Relaxed structures: ZrTiO4

Biaxial strain was applied to ZrTiO4 in the (100) plane. Positive strain is tensile. The atoms and the rest of the lattice relaxed, so that the only stress is the imposed one.

ZrTiO4 (I41/amd), relaxed in PBE (VASP):
{"group": "I4_1/amd", "origin": 2, "cell": {"a": 6.848, "c": 6.428}, "sites": [["O", "16h", 0, 0.0557, 0.6837], ["Ti", "4a", 0, 0.25, 0.875], ["Zr", "4b", 0, 0.25, 0.375]]}

ZrTiO4 (I41/amd), +0.5% biaxial strain in the (100) plane, relaxed in PBE (VASP):
{"group": "Imma", "cell": {"a": 6.822, "b": 6.883, "c": 6.461}, "sites": [["O", "8h", 0, 0.0555, 0.8156], ["O", "8i", 0.1943, 0.25, 0.434], ["Ti", "4e", 0, 0.25, 0.6264], ["Zr", "4e", 0, 0.25, 0.1272]]}

ZrTiO4 (I41/amd), +1% biaxial strain in the (100) plane, relaxed in PBE (VASP):
{"group": "Imma", "cell": {"a": 6.793, "b": 6.917, "c": 6.493}, "sites": [["O", "8h", 0, 0.0552, 0.8147], ["O", "8i", 0.1944, 0.25, 0.4342], ["Ti", "4e", 0, 0.25, 0.6278], ["Zr", "4e", 0, 0.25, 0.1299]]}

ZrTiO4 (I41/amd), +1.5% biaxial strain in the (100) plane, relaxed in PBE (VASP):
{"group": "Imma", "cell": {"a": 6.765, "b": 6.951, "c": 6.525}, "sites": [["O", "8h", 0, 0.0547, 0.8133], ["O", "8i", 0.1946, 0.25, 0.4344], ["Ti", "4e", 0, 0.25, 0.6292], ["Zr", "4e", 0, 0.25, 0.1335]]}

ZrTiO4 (I41/amd), +1.5% biaxial strain in the (100) plane, other dimensions held, relaxed in PBE (VASP):
{"group": "Imma", "cell": {"a": 6.848, "b": 6.951, "c": 6.525}, "sites": [["O", "8h", 0, 0.0552, 0.8138], ["O", "8i", 0.1944, 0.25, 0.4347], ["Ti", "4e", 0, 0.25, 0.6273], ["Zr", "4e", 0, 0.25, 0.1298]]}
